Relaxed structures: PbCaZrTiO6

In PbCaZrTiO6, every Ti atom was replaced by Nb, Sn or Hf. Each began in the structure of PbCaZrTiO6, and the atoms and the lattice relaxed within its symmetry.

PbCaZrSnO6 (F-43m), unstable to distortion according to a learned potential, relaxed in PBE (VASP):
{"group": "F-43m", "cell": {"a": 8.256}, "sites": [["Ca", "4d", 0.25, 0.25, 0.75], ["O", "24f", 0, 0, 0.2488], ["Pb", "4c", 0.25, 0.25, 0.25], ["Sn", "4a", 0, 0, 0], ["Zr", "4b", 0, 0, 0.5]]}

PbCaZrHfO6 (F-43m), held on the lattice of PbCaZrTiO6, relaxed in PBE (VASP):
{"group": "F-43m", "cell": {"a": 8.087}, "sites": [["Ca", "4d", 0.25, 0.25, 0.75], ["Hf", "4a", 0, 0, 0], ["O", "24f", 0, 0, 0.249], ["Pb", "4c", 0.25, 0.25, 0.25], ["Zr", "4b", 0, 0, 0.5]]}
